Relaxed structures: Mo3ReS8

Biaxial strain was applied to a sheet of Mo3ReS8 in its plane. Positive strain is tensile. Only the atoms relaxed in the strained cells.

A sheet of Mo3ReS8, relaxed in PBE (VASP):
12
Lattice="11.1487 0 0 0 3.1954 0 0 0 16.1957" pbc="T T F"
S 1.854 0 6.543
S 4.618 1.598 6.535
S 10.239 1.598 6.538
S 7.439 0 6.609
Mo 0.013 0 8.097
Mo 5.488 0 8.097
Mo 2.78 1.598 8.097
Re 8.451 1.598 8.097
S 7.439 0 9.586
S 1.854 0 9.651
S 4.618 1.598 9.66
S 10.239 1.598 9.657

A sheet of Mo3ReS8, relaxed in r2SCAN (GPAW):
12
Lattice="11.0808 0 0 0 3.2296 0 0 0 16.1957" pbc="T T F"
S 1.845 0 6.561
S 7.412 0 6.612
S 4.612 1.615 6.555
S 10.146 1.615 6.571
Mo 0.002 0 8.097
Mo 5.509 0 8.097
Mo 2.767 1.615 8.097
Re 8.329 1.615 8.097
S 1.845 0 9.634
S 7.412 0 9.583
S 4.612 1.615 9.639
S 10.146 1.615 9.624

A sheet of Mo3ReS8, -1% biaxial strain in its plane, relaxed in PBE (VASP):
12
Lattice="11.0147 0 0 0 3.181 0 0 0 16.1957" pbc="T T F"
S 1.828 0 6.536
S 4.568 1.591 6.522
S 10.116 1.591 6.517
S 7.352 0 6.594
Mo 5.423 0 8.097
Mo 11.013 0 8.097
Mo 2.75 1.591 8.097
Re 8.355 1.591 8.097
S 7.352 0 9.601
S 1.828 0 9.659
S 4.568 1.591 9.672
S 10.116 1.591 9.678

A sheet of Mo3ReS8, +1% biaxial strain in its plane, relaxed in PBE (VASP):
12
Lattice="11.2373 0 0 0 3.2453 0 0 0 16.1957" pbc="T T F"
S 1.873 0 6.56
S 7.509 0 6.613
S 4.671 1.623 6.556
S 10.297 1.623 6.571
Mo 0.012 0 8.097
Mo 5.577 0 8.097
Mo 2.806 1.623 8.097
Re 8.455 1.623 8.097
S 1.873 0 9.635
S 7.509 0 9.582
S 4.671 1.623 9.639
S 10.297 1.623 9.623

A sheet of Mo3ReS8, +2% biaxial strain in its plane, relaxed in PBE (VASP):
12
Lattice="11.3485 0 0 0 3.2774 0 0 0 16.1957" pbc="T T F"
S 1.891 0 6.57
S 7.587 0 6.622
S 4.719 1.639 6.567
S 10.395 1.639 6.584
Mo 0.012 0 8.097
Mo 5.639 0 8.097
Mo 2.833 1.639 8.097
Re 8.532 1.639 8.097
S 1.891 0 9.625
S 7.587 0 9.572
S 4.719 1.639 9.628
S 10.395 1.639 9.611

A sheet of Mo3ReS8, +2% biaxial strain in its plane, relaxed in r2SCAN (GPAW):
12
Lattice="11.3015 0 0 0 3.2946 0 0 0 16.1957" pbc="T T F"
S 1.881 0 6.58
S 7.566 0 6.632
S 4.706 1.647 6.577
S 10.341 1.647 6.595
Mo 0.001 0 8.097
Mo 5.629 0 8.097
Mo 2.821 1.647 8.097
Re 8.484 1.647 8.097
S 1.881 0 9.614
S 7.566 0 9.562
S 4.706 1.647 9.618
S 10.341 1.647 9.6
